Relaxed structures from a DFT study of interstitial As in SiO2 (P3221)

They can include metastable forms and reference structures, such as a clean host or a free molecule. Learned potentials proposed many of the starting structures, and made any amorphous part.

A periodic cell (1 As, 48 O and 24 Si atoms, charge +1), relaxed in HSE06:
73
Lattice="-4.9196 -8.521 0 -9.8392 0 0 0 0 -10.8317" pbc="T T T"
Si -8.493 -6.258 -10.792
Si -3.473 -5.932 -10.82
Si -11.125 -2.541 -10.817
As -5.232 -8.208 -10.735
O -11.866 -5.798 -10.175
O -4.668 -1.781 -10.216
O -7.139 -5.7 -10.102
O -9.681 -2.492 -10.148
O -2.369 -2.861 -9.696
O -7.102 -2.571 -9.734
O -9.505 -6.73 -9.632
O -4.536 -6.288 -9.616
Si -10.948 -6.442 -8.988
Si -6.078 -6.218 -9.022
Si -8.53 -2.452 -9.014
Si -3.708 -2.268 -9.025
O -6.422 -7.771 -8.619
O -11.616 -7.805 -8.459
O -4.351 -3.447 -8.167
O -8.768 -3.74 -8.089
O -8.557 -1.118 -8.1
O -3.364 -1.014 -8.095
O -10.831 -5.375 -7.795
O -6.085 -5.333 -7.702
Si -7.347 -8.437 -7.416
Si -7.648 -0.003 -7.365
Si -9.872 -4.309 -7.061
Si -5.156 -4.211 -7.01
O -8.254 -7.29 -6.756
O -13.552 -7.439 -6.688
O -10.795 -3.112 -6.518
O -1.509 -0.571 -6.278
O -6.134 -3.215 -6.237
O -6.715 -0.66 -6.225
O -4.123 -4.922 -6.007
O -9.092 -4.986 -5.827
Si -13.488 -6.368 -5.478
Si -1.116 -1.908 -5.469
Si -8.485 -6.416 -5.416
Si -6.174 -1.884 -5.338
O -11.969 -6.256 -4.966
O -4.689 -1.549 -4.809
O -9.58 -1.595 -4.699
O -7.099 -6.206 -4.638
O -9.542 -7.143 -4.43
O -2.231 -2.314 -4.384
O -4.583 -6.849 -4.248
O -7.117 -2.167 -4.065
Si -10.957 -6.7 -3.805
Si -3.669 -2.127 -3.704
Si -6.005 -6.61 -3.536
Si -8.615 -2.059 -3.501
O -4.21 -3.537 -3.14
O -11.568 -7.918 -2.947
O -9.07 -3.477 -2.914
O -6.44 -7.988 -2.799
O -10.77 -5.476 -2.797
O -5.899 -5.429 -2.442
O -3.543 -1.11 -2.448
O -8.645 -0.963 -2.289
Si -9.979 -4.383 -1.961
Si -5.044 -4.171 -1.921
Si -12.458 -8.448 -1.735
Si -2.533 -0.106 -1.723
O -11.131 -3.503 -1.25
O -6.023 -3.087 -1.248
O -13.322 -7.232 -1.012
O -8.281 -7.536 -0.915
O -9.059 -5.05 -0.834
O -3.983 -4.659 -0.785
O -1.647 -1.042 -0.633
O -6.623 -0.601 -0.61
Si -6.113 -2.02 -0.041

A periodic cell (1 As, 48 O and 24 Si atoms, net moment 1 μB), relaxed in HSE06:
73
Lattice="-4.9196 -8.521 0 -9.8392 0 0 0 0 -10.8317" pbc="T T T"
Si -3.525 -6.05 -10.805
O -2.094 -1.12 -10.651
Si -1.5 -2.598 -10.428
O -7.034 -5.965 -10.198
O -11.876 -5.947 -10.212
O -4.782 -1.708 -10.184
O -7.272 -2.571 -9.909
O -9.461 -6.819 -9.75
O -9.914 -2.435 -9.722
O -4.517 -6.44 -9.589
O -2.625 -3.217 -9.462
Si -10.889 -6.528 -9.071
Si -6.03 -6.417 -9.01
Si -3.864 -2.274 -8.985
Si -8.528 -2.471 -8.93
O -11.453 -7.899 -8.446
O -6.448 -7.864 -8.45
O -4.776 -3.3 -8.188
O -8.63 -3.81 -8.046
O -8.402 -1.165 -7.993
O -3.443 -1.075 -7.999
O -10.762 -5.41 -7.921
O -6.112 -5.435 -7.735
Si -7.425 -8.485 -7.327
Si -7.457 -0.058 -7.309
Si -9.875 -4.317 -7.149
Si -5.249 -4.276 -7.032
O -10.821 -3.095 -6.698
O -13.301 -7.45 -6.63
O -8.326 -7.327 -6.648
O -3.985 -4.899 -6.237
O -6.527 -0.743 -6.185
O -1.601 -0.621 -6.17
O -6.144 -3.379 -6.05
O -9.226 -4.95 -5.836
Si -13.329 -6.264 -5.538
Si -10.94 -1.997 -5.522
Si -8.458 -6.291 -5.419
Si -6.083 -1.982 -5.258
O -11.863 -6.071 -4.9
O -7.015 -5.795 -4.892
O -9.501 -1.757 -4.842
O -4.59 -1.664 -4.743
O -4.538 -6.653 -4.375
O -2.126 -2.505 -4.388
O -9.406 -6.926 -4.269
O -7.064 -2.186 -3.998
Si -6.002 -6.371 -3.782
Si -10.865 -6.52 -3.708
Si -3.523 -2.197 -3.654
Si -8.595 -2.033 -3.543
O -6.7 -7.755 -3.375
O -11.453 -7.82 -2.972
O -4.067 -3.578 -3.031
O -9.101 -3.329 -2.751
O -10.766 -5.334 -2.632
O -5.881 -5.383 -2.508
O -3.323 -1.111 -2.48
O -8.649 -0.763 -2.547
Si -7.384 -8.339 -2.032
Si -5.003 -4.183 -1.871
Si -12.46 -8.345 -1.844
Si -9.994 -4.229 -1.766
O -8.39 -7.308 -1.282
O -5.988 -3.056 -1.288
O -13.297 -7.139 -1.173
O -11.122 -3.369 -0.996
O -9.022 -4.877 -0.66
O -4.074 -4.708 -0.662
O -6.713 -0.6 -0.71
As -0.744 -0.145 -0.564
Si -8.465 -6.26 -0.058
Si -6.175 -1.987 -0.097

A periodic cell (1 As, 48 O and 24 Si atoms, charge -1), relaxed in HSE06:
73
Lattice="-4.9196 -8.521 0 -9.8392 0 0 0 0 -10.8317" pbc="T T T"
Si -3.571 -6.03 -10.773
O -2.212 -1.111 -10.482
Si -1.578 -2.572 -10.41
O -11.889 -5.957 -10.244
O -7.095 -5.88 -10.134
O -4.915 -1.685 -10.145
O -7.417 -2.598 -10.008
O -9.483 -6.889 -9.866
O -4.482 -6.343 -9.482
O -2.757 -3.267 -9.526
O -10.061 -2.623 -9.546
Si -10.861 -6.52 -9.132
Si -6.049 -6.492 -9.057
Si -3.944 -2.295 -9.003
Si -8.598 -2.465 -8.943
O -6.5 -7.901 -8.417
O -11.427 -7.843 -8.409
O -4.894 -3.308 -8.206
O -8.44 -1.076 -8.14
O -10.628 -5.373 -8.032
O -3.497 -1.15 -7.958
O -8.527 -3.695 -7.9
O -6.131 -5.522 -7.728
Si -7.413 -0.128 -7.348
Si -2.555 -0.024 -7.321
Si -9.821 -4.307 -7.151
Si -5.194 -4.392 -7.086
O -10.847 -3.157 -6.679
O -8.402 -7.406 -6.641
O -13.204 -7.631 -6.469
O -3.833 -5.044 -6.482
O -6.464 -1.007 -6.387
O -1.634 -0.666 -6.164
O -5.909 -3.574 -5.897
O -9.22 -5.003 -5.844
Si -13.252 -6.3 -5.569
Si -10.96 -2.041 -5.523
Si -8.466 -6.354 -5.424
Si -6.005 -2.093 -5.288
O -11.802 -6.07 -4.91
O -7.011 -5.917 -4.913
O -9.505 -1.819 -4.877
O -4.582 -1.614 -4.692
O -4.492 -6.513 -4.401
O -2.135 -2.53 -4.379
O -9.388 -6.95 -4.239
O -7.062 -2.217 -4.083
Si -5.965 -6.374 -3.781
Si -10.813 -6.436 -3.682
Si -3.497 -2.146 -3.608
Si -8.568 -1.972 -3.581
O -6.506 -7.789 -3.293
O -4.053 -3.525 -2.988
O -11.397 -7.635 -2.809
O -10.683 -5.138 -2.761
O -8.574 -0.595 -2.762
O -5.916 -5.308 -2.568
O -9.036 -3.159 -2.622
O -3.24 -1.067 -2.458
Si -7.215 -8.352 -1.933
Si -5.03 -4.152 -1.879
Si -12.501 -8.268 -1.839
Si -9.978 -4.119 -1.745
O -8.296 -7.248 -1.36
O -6.017 -3.024 -1.31
O -13.392 -7.128 -1.135
O -11.161 -3.352 -0.974
O -9.049 -4.867 -0.669
O -4.14 -4.711 -0.661
O -6.801 -0.594 -0.727
As -0.729 -0.123 -0.369
Si -8.446 -6.254 -0.107
Si -6.27 -1.979 -0.115

A periodic cell (1 As, 48 O and 24 Si atoms, charge -2, net moment 1 μB), relaxed in HSE06:
73
Lattice="-4.9196 -8.521 0 -9.8392 0 0 0 0 -10.8317" pbc="T T T"
Si -6.161 -1.958 -10.777
O -6.894 -6.08 -10.306
O -11.693 -5.663 -10.225
O -4.736 -1.659 -10.104
O -9.699 -2.741 -9.922
O -2.255 -2.502 -9.662
O -9.364 -6.623 -9.59
O -4.231 -6.24 -9.574
O -7.078 -2.62 -9.626
Si -5.797 -6.678 -9.248
Si -10.841 -6.324 -9.03
Si -3.659 -2.166 -9.012
Si -8.524 -2.448 -8.93
O -11.52 -7.675 -8.453
O -6.425 -7.91 -8.36
O -4.218 -3.49 -8.281
O -8.51 -0.987 -8.188
O -5.94 -5.535 -8.009
O -3.523 -0.991 -7.897
O -10.752 -5.282 -7.813
O -8.663 -3.562 -7.764
Si -12.447 -8.496 -7.415
Si -7.446 -8.427 -7.251
Si -5.118 -4.382 -7.292
Si -9.897 -4.212 -6.982
O -8.321 -7.237 -6.593
O -13.339 -7.494 -6.529
O -6.171 -3.419 -6.528
O -10.947 -3.085 -6.507
O -6.571 -0.81 -6.428
O -4.134 -4.989 -6.144
O -1.68 -0.563 -6.039
O -9.256 -4.936 -5.7
Si -6.132 -2.114 -5.6
Si -3.706 -6.35 -5.41
Si -1.172 -1.935 -5.384
Si -8.671 -6.373 -5.279
O -4.609 -1.899 -5.133
O -9.544 -1.719 -4.778
O -12.191 -6.088 -4.593
O -9.811 -7.127 -4.44
O -4.849 -6.83 -4.376
O -7.361 -6.094 -4.39
O -7.073 -2.342 -4.315
O -2.193 -2.385 -4.226
Si -3.726 -2.11 -3.805
Si -11.104 -6.711 -3.551
Si -8.519 -2.184 -3.613
Si -6.135 -6.547 -3.451
O -8.954 -3.609 -3.012
O -4.238 -3.419 -3.035
O -3.852 -0.742 -2.978
O -11.66 -8.015 -2.832
O -6.538 -7.913 -2.707
O -10.672 -5.528 -2.555
O -8.542 -1.091 -2.458
O -5.823 -5.366 -2.392
Si -9.838 -4.337 -1.862
Si -2.814 -0.148 -1.881
Si -5.024 -4.088 -1.804
Si -12.728 -8.433 -1.571
O -13.042 -6.826 -1.269
O -10.836 -3.321 -1.177
O -6.044 -3.018 -1.168
O -8.512 -7.544 -1.032
O -2.404 -1.403 -1.04
O -8.805 -4.982 -0.804
O -3.97 -4.491 -0.652
O -6.751 -0.576 -0.501
As -0.078 -0.092 -0.051
Si -8.385 -6.307 -0.013
Si -13.173 -5.831 -0.016
Si -11.015 -2.114 -0.042

A periodic cell (1 As, 48 O and 24 Si atoms, charge -3), relaxed in HSE06:
73
Lattice="-4.9196 -8.521 0 -9.8392 0 0 0 0 -10.8317" pbc="T T T"
Si -13.503 -6.351 -10.807
O -4.655 -1.789 -10.308
O -12.02 -6.071 -10.23
O -7.005 -6.125 -10.24
O -9.538 -1.687 -10.153
O -9.533 -6.693 -9.716
O -2.175 -2.401 -9.729
O -4.577 -6.899 -9.575
O -7.073 -2.311 -9.521
Si -10.993 -6.473 -9.062
Si -3.658 -2.208 -9.125
Si -6.044 -6.537 -9.033
Si -8.548 -2.114 -8.95
O -4.134 -3.589 -8.471
O -6.688 -7.847 -8.379
O -11.483 -7.806 -8.319
O -9.084 -3.48 -8.29
O -10.944 -5.26 -8.009
O -6.029 -5.332 -7.973
O -3.629 -1.073 -7.971
O -8.524 -0.973 -7.834
Si -5.059 -4.228 -7.307
Si -7.63 -8.482 -7.246
Si -12.479 -8.376 -7.152
Si -10.06 -4.184 -7.216
O -6.007 -3.094 -6.674
O -8.584 -7.388 -6.556
O -13.475 -7.284 -6.591
O -11.051 -3.113 -6.546
O -4.102 -4.876 -6.236
O -1.695 -0.589 -6.189
O -9.143 -4.88 -6.103
O -6.591 -0.614 -6.102
Si -6.053 -1.999 -5.473
Si -8.665 -6.251 -5.386
Si -1.236 -1.926 -5.425
Si -3.604 -6.142 -5.304
O -11.812 -6.394 -5.122
O -9.564 -1.773 -4.886
O -4.59 -1.839 -4.854
O -7.175 -5.99 -4.837
O -4.811 -6.937 -4.468
O -7.161 -2.516 -4.418
O -9.614 -6.641 -4.182
O -2.184 -2.18 -4.213
Si -6.157 -6.542 -3.696
Si -8.57 -2.256 -3.716
Si -11.163 -6.326 -3.568
Si -3.724 -2.457 -3.533
As -3.237 -4.773 -3.296
O -6.709 -7.926 -3.082
O -11.605 -7.802 -2.952
O -9.07 -3.616 -3.005
O -5.105 -2.956 -2.694
O -8.516 -1.122 -2.577
O -6.154 -5.497 -2.47
O -3.526 -1.222 -2.407
O -10.513 -5.652 -2.158
Si -7.545 -0.049 -1.86
Si -2.625 -0.047 -1.874
Si -5.142 -4.352 -1.827
Si -9.823 -4.294 -1.741
O -13.417 -7.54 -1.058
O -8.431 -7.428 -1.138
O -10.795 -3.174 -1.086
O -6.627 -0.855 -0.811
O -1.581 -0.619 -0.755
O -6.234 -3.582 -0.737
O -8.819 -4.776 -0.563
O -4.317 -5.007 -0.499
Si -8.469 -6.26 -0.038
Si -6.144 -2.178 -0.018
Si -10.952 -1.971 -0.036

A periodic cell (1 As, 48 O and 24 Si atoms, charge +3), relaxed in DD-RSH-CAM:
73
Lattice="-4.9196 -8.521 0 -9.8392 0 0 0 0 -10.8317" pbc="T T T"
Si -6.134 -1.995 -10.826
O -11.819 -5.914 -10.497
O -4.686 -1.684 -10.257
O -6.868 -6.168 -10.168
O -9.611 -1.774 -10.125
O -9.374 -6.882 -9.856
O -2.237 -2.43 -9.761
O -7.133 -2.19 -9.578
O -4.255 -6.816 -9.406
Si -10.772 -6.349 -9.354
Si -3.643 -2.084 -9.128
Si -8.573 -2 -8.969
Si -5.946 -6.455 -8.927
O -11.611 -7.536 -8.656
O -10.573 -5.147 -8.352
O -4.165 -3.36 -8.339
Si -13.11 -7.571 -8.226
O -6.299 -7.776 -8.132
O -3.441 -0.897 -8.088
O -8.614 -0.601 -8.01
O -5.823 -5.244 -7.938
O -8.969 -3.107 -7.916
Si -9.866 -4.257 -7.253
Si -5.072 -4.017 -7.237
Si -2.459 -0.037 -7.214
O -13.355 -6.897 -6.81
O -6.121 -3.009 -6.586
O -8.248 -7.566 -6.365
O -11.021 -3.543 -6.407
O -8.965 -5.089 -6.264
O -1.545 -0.969 -6.245
O -4.154 -4.538 -6.03
As -8.828 -0.517 -5.791
O -7.211 -0.885 -5.646
Si -3.636 -5.92 -5.481
Si -8.551 -6.35 -5.384
Si -11.167 -2.324 -5.435
Si -6.258 -2.186 -5.242
O -9.561 -2.037 -4.853
O -12.088 -5.883 -4.736
O -7.213 -5.983 -4.617
O -4.849 -1.833 -4.626
O -4.702 -6.633 -4.531
O -9.701 -6.764 -4.368
O -2.337 -2.569 -4.273
O -7.181 -2.88 -4.144
Si -6.057 -6.478 -3.657
Si -11.089 -6.516 -3.642
Si -8.58 -2.501 -3.514
Si -3.733 -2.231 -3.538
O -11.734 -7.877 -3.102
O -6.36 -7.933 -3.075
O -9.255 -3.762 -2.93
O -4.181 -3.502 -2.7
O -8.524 -1.19 -2.625
O -3.475 -0.995 -2.598
O -5.897 -5.415 -2.49
O -10.926 -5.567 -2.368
Si -7.59 -0.076 -1.915
Si -2.401 -0.027 -1.948
Si -10.01 -4.451 -1.7
Si -5.128 -4.287 -1.686
O -8.125 -7.364 -1.269
O -13.383 -7.524 -1.081
O -10.876 -3.337 -0.995
O -6.115 -3.298 -0.922
O -6.617 -0.765 -0.879
O -1.53 -0.781 -0.855
O -8.913 -4.998 -0.67
O -4.267 -5.036 -0.546
Si -13.289 -6.286 -0.107
Si -8.298 -6.348 -0.087
Si -10.998 -2.084 -0.034

A periodic cell (1 As, 48 O and 24 Si atoms, charge -3), relaxed in DD-RSH-CAM:
73
Lattice="-4.9196 -8.521 0 -9.8392 0 0 0 0 -10.8317" pbc="T T T"
Si -3.681 -6.37 -10.803
O -4.726 -1.799 -10.25
O -12.083 -6.072 -10.169
O -7.079 -6.126 -10.183
O -9.62 -1.709 -10.1
O -9.601 -6.69 -9.774
O -2.249 -2.398 -9.791
O -4.643 -6.875 -9.619
O -7.152 -2.342 -9.605
Si -11.011 -6.448 -9.06
Si -3.679 -2.178 -9.124
Si -6.067 -6.495 -9.031
Si -8.572 -2.108 -8.965
O -4.12 -3.517 -8.404
O -6.673 -7.762 -8.31
O -11.474 -7.738 -8.263
O -9.074 -3.428 -8.233
O -10.893 -5.222 -8.056
O -5.989 -5.269 -8.03
O -3.578 -1.02 -8.027
O -8.47 -0.943 -7.911
Si -5.028 -4.229 -7.298
Si -7.584 -8.491 -7.241
Si -12.462 -8.391 -7.161
Si -10.024 -4.2 -7.211
O -13.475 -7.363 -6.556
O -5.964 -3.146 -6.604
O -8.526 -7.466 -6.476
O -10.998 -3.188 -6.471
O -4.078 -4.965 -6.302
O -1.641 -0.682 -6.277
O -9.112 -4.967 -6.17
O -6.595 -0.678 -6.157
Si -6.07 -2.018 -5.465
Si -8.665 -6.288 -5.383
Si -1.234 -1.962 -5.427
Si -3.623 -6.193 -5.329
O -11.873 -6.48 -5.076
O -7.222 -6.009 -4.779
O -9.603 -1.8 -4.832
O -4.646 -1.831 -4.816
O -4.853 -6.891 -4.489
O -7.19 -2.49 -4.428
O -2.251 -2.128 -4.279
O -9.664 -6.619 -4.23
Si -6.165 -6.514 -3.684
Si -8.568 -2.22 -3.701
Si -11.174 -6.315 -3.572
Si -3.739 -2.413 -3.54
As -3.219 -4.738 -3.338
O -6.678 -7.867 -3.015
O -11.578 -7.741 -2.87
O -9.036 -3.538 -2.935
O -5.051 -2.929 -2.64
O -8.48 -1.05 -2.629
O -6.115 -5.441 -2.511
O -3.499 -1.173 -2.458
O -10.492 -5.586 -2.233
Si -2.607 -0.041 -1.87
Si -5.107 -4.342 -1.835
Si -7.519 -0.041 -1.849
Si -9.801 -4.281 -1.741
O -8.395 -7.45 -1.103
O -13.368 -7.578 -0.997
O -10.761 -3.201 -1.045
O -6.631 -0.917 -0.856
O -1.587 -0.673 -0.79
O -6.174 -3.601 -0.735
O -4.301 -5.061 -0.559
O -8.818 -4.823 -0.599
Si -8.495 -6.277 -0.037
Si -6.162 -2.203 -0.03
Si -10.982 -1.995 -0.038

A periodic cell (48 O and 24 Si atoms), relaxed in DD-RSH-CAM:
72
Lattice="-4.9196 -8.521 0 -9.8392 0 0 0 0 -10.8317" pbc="T T T"
O -7.171 -6.066 -10.14
O -12.076 -6.014 -10.148
O -9.63 -1.798 -10.134
O -4.726 -1.764 -10.141
O -9.631 -6.758 -9.735
O -4.696 -6.721 -9.737
O -7.171 -2.52 -9.744
O -2.269 -2.488 -9.749
Si -11.037 -6.496 -9.04
Si -6.105 -6.496 -9.037
Si -8.572 -2.263 -9.037
Si -3.666 -2.219 -9.041
O -11.545 -7.842 -8.361
O -6.552 -7.853 -8.336
O -9.056 -3.606 -8.34
O -4.16 -3.553 -8.331
O -10.894 -5.377 -7.916
O -5.99 -5.348 -7.935
O -8.429 -1.129 -7.925
O -3.511 -1.074 -7.946
Si -9.981 -4.273 -7.226
Si -5.059 -4.268 -7.228
Si -7.515 -0.022 -7.241
Si -2.576 0 -7.238
O -8.401 -7.402 -6.56
O -10.909 -3.169 -6.553
O -13.363 -7.471 -6.523
O -5.978 -3.199 -6.492
O -4.119 -4.976 -6.154
O -6.565 -0.697 -6.155
O -9.072 -4.941 -6.101
O -1.682 -0.694 -6.117
Si -8.566 -6.292 -5.429
Si -3.653 -6.315 -5.435
Si -6.091 -2.026 -5.421
Si -1.185 -2.042 -5.434
O -9.608 -1.81 -4.752
O -12.087 -6.067 -4.733
O -7.174 -6.026 -4.709
O -4.674 -1.771 -4.744
O -9.625 -6.788 -4.347
O -4.715 -6.747 -4.329
O -2.224 -2.498 -4.315
O -7.136 -2.435 -4.29
Si -11.019 -6.501 -3.635
Si -6.113 -6.491 -3.615
Si -8.56 -2.207 -3.618
Si -3.635 -2.239 -3.629
O -11.492 -7.826 -2.895
O -6.599 -7.835 -2.919
O -4.141 -3.583 -2.946
O -9.014 -3.543 -2.885
O -10.862 -5.331 -2.566
O -5.967 -5.36 -2.503
O -3.506 -1.111 -2.512
O -8.474 -1.036 -2.544
Si -12.448 -8.504 -1.815
Si -9.957 -4.259 -1.82
Si -5.05 -4.253 -1.823
Si -2.589 -0.014 -1.815
O -8.441 -7.456 -1.11
O -13.356 -7.4 -1.12
O -10.897 -3.189 -1.112
O -5.973 -3.158 -1.134
O -9.055 -4.971 -0.718
O -4.127 -4.916 -0.706
O -6.646 -0.7 -0.7
O -1.664 -0.701 -0.714
Si -8.576 -6.312 -0.01
Si -3.645 -6.265 -0.011
Si -6.126 -2.036 -0.014
Si -1.194 -2.048 -0.01

A periodic cell (1 As, 48 O and 24 Si atoms, charge +2, net moment 1 μB), relaxed in HSE06:
73
Lattice="-4.9196 -8.521 0 -9.8392 0 0 0 0 -10.8317" pbc="T T T"
O -4.657 -1.755 -10.252
O -7.224 -5.679 -10.155
O -12.079 -5.835 -10.101
O -9.577 -2.212 -10.145
O -9.62 -6.668 -9.754
O -4.765 -6.503 -9.761
O -7.002 -2.732 -9.763
As -9.583 -0.224 -9.777
O -2.26 -2.613 -9.693
Si -11.023 -6.421 -9.026
Si -6.221 -6.191 -9.025
Si -8.387 -2.605 -9.028
Si -3.689 -2.2 -9.048
O -11.571 -7.831 -8.456
O -6.674 -7.634 -8.464
O -4.205 -3.486 -8.263
O -8.463 -1.117 -8.245
O -8.811 -3.816 -8.134
O -3.532 -0.971 -8.039
O -10.884 -5.376 -7.815
O -6.071 -5.197 -7.805
Si -7.548 -8.391 -7.312
Si -7.523 -0.024 -7.323
Si -9.949 -4.313 -7.06
Si -5.015 -4.213 -7.087
O -13.536 -7.559 -6.699
O -8.503 -7.33 -6.592
O -10.811 -3.04 -6.62
O -1.609 -0.539 -6.269
O -3.991 -5.018 -6.157
O -5.892 -3.21 -6.219
O -6.645 -0.761 -6.24
O -9.162 -4.936 -5.814
Si -13.443 -6.433 -5.515
Si -1.136 -1.877 -5.508
Si -8.537 -6.339 -5.32
Si -6.079 -1.932 -5.277
O -11.921 -6.412 -4.999
O -9.562 -1.575 -4.801
O -7.061 -6.134 -4.729
O -4.68 -1.475 -4.626
O -2.208 -2.357 -4.415
O -4.57 -6.813 -4.29
O -9.481 -6.96 -4.169
O -7.138 -2.286 -4.131
Si -10.998 -6.693 -3.71
Si -5.999 -6.559 -3.598
Si -8.639 -2.106 -3.588
Si -3.593 -2.148 -3.636
O -4.143 -3.578 -3.138
O -9.2 -3.513 -3.053
O -11.526 -7.973 -2.891
O -6.429 -7.925 -2.853
O -11.047 -5.411 -2.74
O -5.924 -5.396 -2.485
O -8.639 -1.039 -2.363
O -3.342 -1.223 -2.33
Si -10.077 -4.365 -2.026
Si -5.049 -4.165 -1.947
Si -12.53 -8.479 -1.753
Si -2.404 -0.081 -1.717
O -6.003 -3.013 -1.345
O -11.083 -3.396 -1.204
O -13.382 -7.245 -1.11
O -9.096 -5.06 -0.965
O -8.202 -7.55 -0.908
O -4.096 -4.673 -0.732
O -1.38 -0.807 -0.606
O -6.785 -0.64 -0.534
Si -6.088 -2.022 -0.09
Si -8.554 -6.248 -0.046
Si -3.619 -6.026 -0.048
Si -11.097 -2.337 -0.049

A periodic cell (1 As, 48 O and 24 Si atoms, charge +1), relaxed in HSE06:
73
Lattice="-4.9196 -8.521 0 -9.8392 0 0 0 0 -10.8317" pbc="T T T"
Si -8.486 -6.321 -10.798
Si -3.415 -5.874 -10.784
Si -11.222 -2.529 -10.821
O -7.074 -5.881 -10.16
O -11.851 -5.667 -10.064
O -4.851 -1.791 -10.054
O -9.858 -2.364 -10.031
O -7.283 -2.659 -9.887
O -2.529 -2.829 -9.783
O -4.51 -6.344 -9.669
O -9.509 -6.704 -9.62
Si -6.019 -6.317 -9.026
Si -8.604 -2.442 -9.023
Si -3.78 -2.247 -8.962
Si -10.935 -6.408 -8.943
O -11.629 -7.776 -8.472
O -6.356 -7.815 -8.511
O -8.806 -3.732 -8.1
O -8.528 -1.104 -8.134
O -3.385 -0.977 -8.079
O -4.271 -3.446 -8.039
O -6.068 -5.315 -7.789
O -10.796 -5.413 -7.694
Si -7.355 -8.423 -7.375
Si -7.63 -0.001 -7.375
Si -9.87 -4.282 -7.026
Si -5.172 -4.249 -6.988
O -8.236 -7.219 -6.775
O -13.545 -7.478 -6.655
O -10.815 -3.088 -6.518
O -6.67 -0.675 -6.273
O -6.183 -3.256 -6.245
O -1.605 -0.574 -6.176
O -4.199 -4.994 -5.95
O -9.04 -4.898 -5.795
Si -13.501 -6.419 -5.434
Si -8.426 -6.342 -5.439
Si -6.172 -1.907 -5.373
Si -1.157 -1.923 -5.426
O -11.979 -6.291 -4.935
O -4.675 -1.615 -4.851
O -7.029 -6.122 -4.678
O -9.616 -1.617 -4.667
O -9.472 -7.098 -4.471
O -2.239 -2.404 -4.337
O -4.581 -6.925 -4.199
O -7.119 -2.125 -4.095
Si -10.869 -6.63 -3.83
Si -3.707 -2.225 -3.721
Si -6.022 -6.638 -3.539
Si -8.591 -1.967 -3.489
O -4.269 -3.636 -3.186
O -6.613 -8.015 -2.903
O -11.34 -7.839 -2.886
O -10.658 -5.316 -2.948
O -8.983 -3.307 -2.714
O -5.895 -5.522 -2.377
O -3.638 -1.223 -2.445
O -8.58 -0.742 -2.412
Si -9.917 -4.341 -1.937
Si -5.053 -4.227 -1.909
Si -12.334 -8.351 -1.76
Si -2.643 -0.165 -1.793
O -6.005 -3.106 -1.266
O -11.115 -3.568 -1.181
O -13.097 -7.101 -1.027
O -8.345 -7.626 -0.906
O -9.018 -5.11 -0.86
O -3.976 -4.627 -0.764
O -1.663 -1.053 -0.739
O -6.619 -0.63 -0.638
As -5.119 -8.283 -0.262
Si -6.185 -2.062 -0.055

A periodic cell (1 As, 48 O and 24 Si atoms, net moment 1 μB), relaxed in HSE06:
73
Lattice="-4.9196 -8.521 0 -9.8392 0 0 0 0 -10.8317" pbc="T T T"
Si -3.52 -6.061 -10.791
O -2.058 -1.139 -10.608
Si -11.334 -2.627 -10.393
O -7.021 -5.986 -10.23
O -11.892 -5.921 -10.158
O -4.756 -1.752 -10.214
O -7.236 -2.6 -9.898
O -9.463 -6.816 -9.794
O -9.874 -2.533 -9.749
O -4.522 -6.508 -9.603
O -2.613 -3.207 -9.399
Si -10.854 -6.484 -9.057
Si -6.034 -6.446 -9.031
Si -3.878 -2.281 -8.97
Si -8.502 -2.438 -8.942
O -6.488 -7.876 -8.461
O -11.387 -7.83 -8.362
O -4.799 -3.295 -8.168
O -8.428 -1.041 -8.146
O -10.658 -5.324 -7.965
O -3.508 -1.057 -7.997
O -8.556 -3.678 -7.921
O -6.104 -5.449 -7.77
Si -7.479 -8.469 -7.341
Si -7.452 -0.058 -7.331
Si -9.837 -4.244 -7.115
Si -5.228 -4.32 -7.039
O -8.37 -7.288 -6.682
O -10.832 -3.059 -6.673
O -13.292 -7.507 -6.571
O -3.942 -4.953 -6.288
O -6.569 -0.877 -6.265
O -1.666 -0.59 -6.166
O -6.101 -3.482 -5.994
O -9.226 -4.919 -5.801
Si -13.299 -6.288 -5.525
Si -1.147 -1.956 -5.509
Si -8.452 -6.273 -5.43
Si -6.115 -2.053 -5.272
O -11.83 -6.103 -4.891
O -6.979 -5.836 -4.939
O -9.56 -1.692 -4.815
O -4.651 -1.671 -4.72
O -2.174 -2.485 -4.389
O -9.359 -6.92 -4.257
O -4.507 -6.633 -4.349
O -7.129 -2.25 -4.042
Si -5.992 -6.386 -3.795
Si -10.82 -6.523 -3.697
Si -3.571 -2.199 -3.646
Si -8.63 -1.998 -3.543
O -6.687 -7.776 -3.39
O -4.074 -3.59 -3.01
O -11.365 -7.825 -2.937
O -9.175 -3.243 -2.703
O -10.749 -5.318 -2.644
O -8.604 -0.704 -2.585
O -5.904 -5.396 -2.52
O -3.378 -1.094 -2.487
Si -7.411 -8.336 -2.058
Si -5.025 -4.205 -1.866
Si -12.413 -8.333 -1.839
Si -10.023 -4.208 -1.749
O -8.392 -7.269 -1.331
O -6.013 -3.071 -1.302
O -13.236 -7.122 -1.17
O -11.189 -3.422 -0.958
O -9.014 -4.849 -0.668
O -6.705 -0.613 -0.697
O -4.117 -4.733 -0.642
As -0.753 -0.213 -0.628
Si -8.461 -6.243 -0.088
Si -6.165 -2.007 -0.103
